Relaxed structures: MgTi4SnC2

In MgTi4SnC2, every Mg atom was replaced by Ag or Cd. Each began in the structure of MgTi4SnC2, and the atoms and the lattice relaxed within its symmetry.

MgTi4SnC2 (P-6m2), relaxed in mBEEF (VASP):
{"group": "P-6m2", "cell": {"a": 3.12, "c": 14.243}, "sites": [["C", "2i", "2/3", "1/3", 0.258], ["Mg", "1a", 0, 0, 0], ["Sn", "1d", "1/3", "2/3", 0.5], ["Ti", "2g", 0, 0, 0.337], ["Ti", "2h", "1/3", "2/3", 0.1808]]}

MgTi4SnC2 (P-6m2), relaxed in r2SCAN+rVV10 (our DFT code):
{"group": "P-6m2", "cell": {"a": 3.124, "c": 14.273}, "sites": [["C", "2i", "2/3", "1/3", 0.2578], ["Mg", "1a", 0, 0, 0], ["Sn", "1d", "1/3", "2/3", 0.5], ["Ti", "2g", 0, 0, 0.3366], ["Ti", "2h", "1/3", "2/3", 0.1804]]}

AgTi4SnC2 (P-6m2), relaxed in PBEsol (our DFT code):
{"group": "P-6m2", "cell": {"a": 3.079, "c": 13.785}, "sites": [["Ag", "1a", 0, 0, 0], ["C", "2i", "2/3", "1/3", 0.2492], ["Sn", "1d", "1/3", "2/3", 0.5], ["Ti", "2g", 0, 0, 0.3312], ["Ti", "2h", "1/3", "2/3", 0.1676]]}

AgTi4SnC2 (P-6m2), relaxed in mBEEF (VASP):
{"group": "P-6m2", "cell": {"a": 3.094, "c": 13.811}, "sites": [["Ag", "1a", 0, 0, 0], ["C", "2i", "2/3", "1/3", 0.2497], ["Sn", "1d", "1/3", "2/3", 0.5], ["Ti", "2g", 0, 0, 0.3321], ["Ti", "2h", "1/3", "2/3", 0.1677]]}

AgTi4SnC2 (P-6m2), relaxed in r2SCAN+rVV10 (our DFT code):
{"group": "P-6m2", "cell": {"a": 3.097, "c": 13.847}, "sites": [["Ag", "1a", 0, 0, 0], ["C", "2i", "2/3", "1/3", 0.2495], ["Sn", "1d", "1/3", "2/3", 0.5], ["Ti", "2g", 0, 0, 0.3315], ["Ti", "2h", "1/3", "2/3", 0.1677]]}

CdTi4SnC2 (P-6m2), relaxed in r2SCAN (our DFT code):
{"group": "P-6m2", "cell": {"a": 3.129, "c": 14.066}, "sites": [["C", "2i", "2/3", "1/3", 0.2534], ["Cd", "1a", 0, 0, 0], ["Sn", "1d", "1/3", "2/3", 0.5], ["Ti", "2g", 0, 0, 0.3336], ["Ti", "2h", "1/3", "2/3", 0.1748]]}

CdTi4SnC2 (P-6m2), relaxed in PBEsol (our DFT code):
{"group": "P-6m2", "cell": {"a": 3.104, "c": 13.947}, "sites": [["C", "2i", "2/3", "1/3", 0.2529], ["Cd", "1a", 0, 0, 0], ["Sn", "1d", "1/3", "2/3", 0.5], ["Ti", "2g", 0, 0, 0.3334], ["Ti", "2h", "1/3", "2/3", 0.1742]]}

CdTi4SnC2 (P-6m2), relaxed in mBEEF (VASP):
{"group": "P-6m2", "cell": {"a": 3.118, "c": 13.978}, "sites": [["C", "2i", "2/3", "1/3", 0.2531], ["Cd", "1a", 0, 0, 0], ["Sn", "1d", "1/3", "2/3", 0.5], ["Ti", "2g", 0, 0, 0.3339], ["Ti", "2h", "1/3", "2/3", 0.1742]]}

CdTi4SnC2 (P-6m2), relaxed in r2SCAN+rVV10 (our DFT code):
{"group": "P-6m2", "cell": {"a": 3.12, "c": 14.011}, "sites": [["C", "2i", "2/3", "1/3", 0.2532], ["Cd", "1a", 0, 0, 0], ["Sn", "1d", "1/3", "2/3", 0.5], ["Ti", "2g", 0, 0, 0.3338], ["Ti", "2h", "1/3", "2/3", 0.1742]]}

AgTi4SnC2 (P-6m2), held on the lattice of MgTi4SnC2, relaxed in r2SCAN (our DFT code):
{"group": "P-6m2", "cell": {"a": 3.132, "c": 14.312}, "sites": [["Ag", "1a", 0, 0, 0], ["C", "2i", "2/3", "1/3", 0.2513], ["Sn", "1d", "1/3", "2/3", 0.5], ["Ti", "2g", 0, 0, 0.3311], ["Ti", "2h", "1/3", "2/3", 0.172]]}

AgTi4SnC2 (P-6m2), held on the lattice of MgTi4SnC2, relaxed in PBEsol (our DFT code):
{"group": "P-6m2", "cell": {"a": 3.109, "c": 14.207}, "sites": [["Ag", "1a", 0, 0, 0], ["C", "2i", "2/3", "1/3", 0.2505], ["Sn", "1d", "1/3", "2/3", 0.5], ["Ti", "2g", 0, 0, 0.3305], ["Ti", "2h", "1/3", "2/3", 0.171]]}

AgTi4SnC2 (P-6m2), held on the lattice of MgTi4SnC2, relaxed in mBEEF (VASP):
{"group": "P-6m2", "cell": {"a": 3.12, "c": 14.24}, "sites": [["Ag", "1a", 0, 0, 0], ["C", "2i", "2/3", "1/3", 0.2507], ["Sn", "1d", "1/3", "2/3", 0.5], ["Ti", "2g", 0, 0, 0.331], ["Ti", "2h", "1/3", "2/3", 0.1708]]}

AgTi4SnC2 (P-6m2), held on the lattice of MgTi4SnC2, relaxed in r2SCAN+rVV10 (our DFT code):
{"group": "P-6m2", "cell": {"a": 3.124, "c": 14.274}, "sites": [["Ag", "1a", 0, 0, 0], ["C", "2i", "2/3", "1/3", 0.2509], ["Sn", "1d", "1/3", "2/3", 0.5], ["Ti", "2g", 0, 0, 0.3311], ["Ti", "2h", "1/3", "2/3", 0.1713]]}
